Monoclinic CdGeZn2O4 from first principles

CdGeZn2O4 was derived from MgSnZn2O4 (P2/m; itself made from MgZnO2 by substitution) by replacing Mg by Cd, then replacing Sn by Ge.

Method
Structure relaxed by r2SCAN in the program VASP. Also run on that structure: the hybrid HSE06 (VASP). Relaxed separately: PBEsol (GPAW).

Computing times, on virtual CPUs of a shared Intel Xeon server
Method | k-points | One run
r2SCAN (VASP) | 7×12×7 | not given
PBEsol (GPAW) | 7×12×7 | 4 min on 8 CPUs
SCAN (VASP) | 7×12×7 | not given
HSE06 (VASP) | 6×12×6 | not given
HSE06+BSE (VASP) | 6×10×6 | not given
One run is the wall time to compute the 8-atom cell from scratch, at fixed geometry with those k-points, plus any analysis of its bands, orbitals and charges, which differs between methods. HSE06 (VASP) takes its exact exchange from every second k-point along each axis. The time of a method with +BSE in its name includes its semilocal bands and screening, but not the run whose gap it borrows.

A machine-learned potential finds that this structure, once disturbed, distorts and gains at least 148 meV per atom. Optical values are for the mean permittivity over polarisations, from direct transitions, broadened by 0.1 eV or more, and lack excitons, local fields and phonons. They have a k-mesh of their own (12×20×12), which can leave them a few per cent off. For HSE06 they come from the transitions of r2SCAN, all moved by the difference between the direct gaps, which can jump by a few tenths of an eV where that gap changes its k-point or its bands. The onset of absorption is not the band gap. In tests on known crystals, it was typically 23% too low in PBEsol and 8% too low in r2SCAN, but 9% too high with the hybrid HSE06.

Structure
The crystal is monoclinic (P2/m). Its primitive cell in JSON:
{"lattice_angstrom": [[5.5851, 0.0, 0.0429], [0.0, 3.1697, 0.0], [-1.8341, 0.0, 5.1495]], "species": ["O", "O", "O", "O", "Cd", "Zn", "Zn", "Ge"], "fractional": [[0.2781, 0.0, 0.7589], [0.7219, 0.0, 0.2411], [0.2794, 0.5, 0.2587], [0.7206, 0.5, 0.7413], [0.0, 0.5, 0.5], [0.5, 0.0, 0.5], [0.5, 0.5, 0.0], [0.0, 0.0, 0.0]]}

Properties
Property | r2SCAN | HSE06 | PBEsol
Band gap (eV) | 1.07 | 1.75 | 0.56
Formation energy (eV/atom) | −1.184 | n/a | −1.085
Volume per atom (Å³) | 11.43 | n/a | 11.24
Onset of strong absorption (10 per μm), in eV | 2.52 | 2.88 | 2.26

In r2SCAN the gap is indirect; the valence edge is mainly O p and Ge s; the conduction edge is mainly Cd s and Zn s.

Stability
At 0 K, the machine-learned potential MACE-MPA-0 finds it unstable, with imaginary vibration at the zone centre (down to 178i cm⁻¹).